Crystal record: TiIrRuGe (I-4m2)

TiIrRuGe was modelled from TiIrCoGe (I-4m2) by replacing Co by Ru.

How was it computed?
Structure relaxed by r2SCAN in our DFT code. Also run on that structure: RPA@r2SCAN (VASP). Relaxed separately: the hybrid HSE06 (our DFT code) and the machine-learned potential PET-OMat-S.

Computing times, on virtual CPUs of a shared Intel Xeon server
Method | k-points | One run
r2SCAN (our DFT code) | 14×14×14 | 4 min on 1 CPU
HLE17 (VASP) | 14×14×14 | not given
r2SCAN (our DFT code, second run) | 14×14×14 | 89 s on 2 CPUs
TASK (VASP) | 14×14×14 | not given
HSE06 (our DFT code) | 13×13×13 | 2.5 min on 12 CPUs
RPA@r2SCAN (VASP) | n/a | not given
PET-OMat-S | n/a | under 1 s on 1 CPU
PBEsol+DMFT (w2dynamics) | 16×16×16 | not given
One run is the wall time to compute the 4-atom cell from scratch, at fixed geometry with those k-points, plus any analysis of its bands, orbitals and charges, which differs between methods. The RPA's time for a cell covers about twenty starts of its program, on the primitive cell and several k-meshes, which count as one run. DMFT's k-points and times are for primitive cells, which can have fewer atoms, and one run covers its bands and all the iterations of its loop.

The RPA's numerical error is about 5 meV per atom in a crystal with a clear gap and 15 in one without, or at times three times that, so it doesn't resolve smaller differences. HSE06 tends to make a metal's bands too wide and its moments too large, so a GGA is often nearer to measurement. The density of states is a broadened average over interpolated bands, and can be 20% or more from the value at the Fermi level itself.

Where are the atoms?
data_TiIrRuGe
_symmetry_space_group_name_H-M 'I-4m2'
_symmetry_Int_Tables_number 119
_cell_length_a 4.088
_cell_length_b 4.088
_cell_length_c 6.774
_cell_angle_alpha 90
_cell_angle_beta 90
_cell_angle_gamma 90
loop_
_atom_site_label
_atom_site_fract_x
_atom_site_fract_y
_atom_site_fract_z
Ti1 0 0 0
Ru1 0.5 0 0.25
Ge1 0 0 0.5
Ir1 0 0.5 0.25

What does the calculation predict?
Property | Method and value
Formation energy (eV/atom) | r2SCAN gives −0.669, HSE06 gives −0.836, RPA@r2SCAN gives −0.634, PET-OMat-S gives −0.598
Volume per atom (Å³) | r2SCAN gives 14.15, HSE06 gives 13.98, PET-OMat-S gives 14.44
Bulk modulus (GPa) | HSE06 gives 261, PET-OMat-S gives 221
Density of states at E_F (states/eV per atom) | r2SCAN gives 0.29, HSE06 gives 0.23
Shear modulus (GPa) | HSE06 gives 115, PET-OMat-S gives 79
Debye temperature from elasticity (K) | HSE06 gives 423, PET-OMat-S gives 355

It has no band gap in r2SCAN, and the states at the Fermi level are mainly Ru d, Ti d and Ir d. It has none in HSE06 either. Dynamical mean-field theory (PBEsol+DMFT in w2dynamics; U = 4.7 eV and J = 0.62 eV on Ru d; U = 3.7 eV and J = 0.57 eV on Ti d) describes the paramagnet at 600 K. Such results depend on U and J. The paramagnet is a Fermi liquid. It has a mass enhancement of 1.1 and no large unscreened d moment.

What is known of its stability?
At 0 K, r2SCAN finds no imaginary vibration at the zone centre.